Relaxed structures: Nb5Se4

Films of Nb5Se4 with (001) faces were cut to different thicknesses. Each has the bulk's composition, and bare surfaces. The in-plane lattice was held at the bulk's, and all atoms relaxed.

The (001) surface of Nb5Se4 (I4/m), 3.4 Å film, relaxed in r2SCAN:
18
Lattice="9.9402 0 0 0 9.9402 0 0 0 14.7018" pbc="T T F"
Se 3.928 2.377 5.992
Se 7.563 3.928 5.992
Nb 4.97 4.97 5.95
Se 2.377 6.012 5.992
Se 6.012 7.563 5.992
Nb 1.84 0.815 7.01
Nb 9.125 1.84 7.01
Nb 0.815 8.1 7.01
Nb 8.1 9.125 7.01
Nb 5.785 3.13 7.692
Nb 3.13 4.155 7.692
Nb 6.81 5.785 7.692
Nb 4.155 6.81 7.692
Se 7.347 1.042 8.709
Se 1.042 2.593 8.709
Se 8.898 7.347 8.709
Se 2.593 8.898 8.709
Nb 0 0 8.752

The (001) surface of Nb5Se4 (I4/m), 3.4 Å film, relaxed in PBEsol:
18
Lattice="9.8575 0 0 0 9.8575 0 0 0 14.7018" pbc="T T F"
Nb 4.929 4.929 5.939
Se 3.92 2.343 6.015
Se 7.514 3.92 6.015
Se 2.343 5.938 6.015
Se 5.938 7.514 6.015
Nb 1.836 0.84 7.025
Nb 9.018 1.836 7.025
Nb 0.84 8.021 7.025
Nb 8.021 9.018 7.025
Nb 5.768 3.093 7.677
Nb 3.093 4.089 7.677
Nb 6.765 5.768 7.677
Nb 4.089 6.765 7.677
Se 7.272 1.009 8.687
Se 1.009 2.586 8.687
Se 8.848 7.272 8.687
Se 2.586 8.848 8.687
Nb 0 0 8.763

The (001) surface of Nb5Se4 (I4/m), 5.1 Å film, relaxed in r2SCAN:
27
Lattice="9.9402 0 0 0 9.9402 0 0 0 16.4037" pbc="T T F"
Se 4.273 2.417 6.311
Se 7.523 4.273 6.311
Se 2.417 5.667 6.311
Se 5.667 7.523 6.311
Nb 4.97 4.97 6.588
Nb 1.903 1.496 6.931
Nb 8.444 1.903 6.931
Nb 1.496 8.037 6.931
Nb 8.037 8.444 6.931
Nb 0 0 8.202
Se 6.734 0.388 8.202
Nb 6.052 2.99 8.202
Se 0.388 3.207 8.202
Nb 2.99 3.889 8.202
Nb 6.951 6.052 8.202
Se 9.552 6.734 8.202
Nb 3.889 6.951 8.202
Se 3.207 9.552 8.202
Nb 1.903 1.496 9.473
Nb 8.444 1.903 9.473
Nb 1.496 8.037 9.473
Nb 8.037 8.444 9.473
Nb 4.97 4.97 9.816
Se 4.273 2.417 10.093
Se 7.523 4.273 10.093
Se 2.417 5.667 10.093
Se 5.667 7.523 10.093

The (001) surface of Nb5Se4 (I4/m), 5.1 Å film, relaxed in PBEsol:
27
Lattice="9.8575 0 0 0 9.8575 0 0 0 16.4037" pbc="T T F"
Se 4.225 2.397 6.348
Se 7.46 4.225 6.348
Se 2.397 5.633 6.348
Se 5.633 7.46 6.348
Nb 4.929 4.929 6.583
Nb 1.864 1.468 6.932
Nb 8.39 1.864 6.932
Nb 1.468 7.993 6.932
Nb 7.993 8.39 6.932
Nb 0 0 8.202
Se 6.641 0.382 8.202
Nb 6.004 2.952 8.202
Se 0.382 3.217 8.202
Nb 2.952 3.853 8.202
Nb 6.906 6.004 8.202
Se 9.476 6.641 8.202
Nb 3.853 6.906 8.202
Se 3.217 9.476 8.202
Nb 1.864 1.468 9.472
Nb 8.39 1.864 9.472
Nb 1.468 7.993 9.472
Nb 7.993 8.39 9.472
Nb 4.929 4.929 9.821
Se 4.225 2.397 10.056
Se 7.46 4.225 10.056
Se 2.397 5.633 10.056
Se 5.633 7.46 10.056

The (001) surface of Nb5Se4 (I4/m), 6.8 Å film, relaxed in r2SCAN:
36
Lattice="9.9402 0 0 0 9.9402 0 0 0 18.1055" pbc="T T F"
Se 4.222 2.381 6.261
Se 7.56 4.222 6.261
Se 2.381 5.718 6.261
Se 5.718 7.56 6.261
Nb 4.97 4.97 6.5
Nb 1.783 1.158 6.68
Nb 8.782 1.783 6.68
Nb 1.158 8.157 6.68
Nb 8.157 8.782 6.68
Nb 6.17 3.018 8.172
Nb 3.018 3.77 8.172
Nb 6.922 6.17 8.172
Nb 3.77 6.922 8.172
Se 7.075 0.593 8.253
Se 0.593 2.865 8.253
Se 9.347 7.075 8.253
Se 2.865 9.347 8.253
Nb 0 0 8.371
Nb 4.97 4.97 9.734
Nb 1.952 1.2 9.934
Nb 8.74 1.952 9.934
Se 4.377 2.105 9.852
Se 7.835 4.377 9.852
Se 2.105 5.564 9.852
Se 5.564 7.835 9.852
Nb 1.2 7.988 9.934
Nb 7.988 8.74 9.934
Nb 6.128 3.187 11.426
Nb 3.187 3.812 11.426
Nb 6.753 6.128 11.426
Nb 3.812 6.753 11.426
Nb 0 0 11.606
Se 7.351 0.748 11.844
Se 0.748 2.589 11.844
Se 9.192 7.351 11.844
Se 2.589 9.192 11.844

The (001) surface of Nb5Se4 (I4/m), 6.8 Å film, relaxed in PBEsol:
36
Lattice="9.8575 0 0 0 9.8575 0 0 0 18.1055" pbc="T T F"
Se 4.214 2.358 6.308
Se 7.5 4.214 6.308
Se 2.358 5.643 6.308
Se 5.643 7.5 6.308
Nb 4.929 4.929 6.509
Nb 1.779 1.175 6.727
Nb 8.682 1.779 6.727
Nb 1.175 8.079 6.727
Nb 8.079 8.682 6.727
Nb 6.133 2.986 8.182
Nb 2.986 3.725 8.182
Nb 6.872 6.133 8.182
Nb 3.725 6.872 8.182
Se 6.992 0.573 8.264
Se 0.573 2.866 8.264
Se 9.285 6.992 8.264
Se 2.866 9.285 8.264
Nb 0 0 8.381
Nb 4.929 4.929 9.724
Se 4.356 2.063 9.842
Se 7.795 4.356 9.842
Se 2.063 5.501 9.842
Se 5.501 7.795 9.842
Nb 1.943 1.204 9.923
Nb 8.653 1.943 9.923
Nb 1.204 7.915 9.923
Nb 7.915 8.653 9.923
Nb 6.104 3.15 11.379
Nb 3.15 3.753 11.379
Nb 6.708 6.104 11.379
Nb 3.753 6.708 11.379
Nb 0 0 11.596
Se 7.286 0.715 11.798
Se 0.715 2.571 11.798
Se 9.143 7.286 11.798
Se 2.571 9.143 11.798
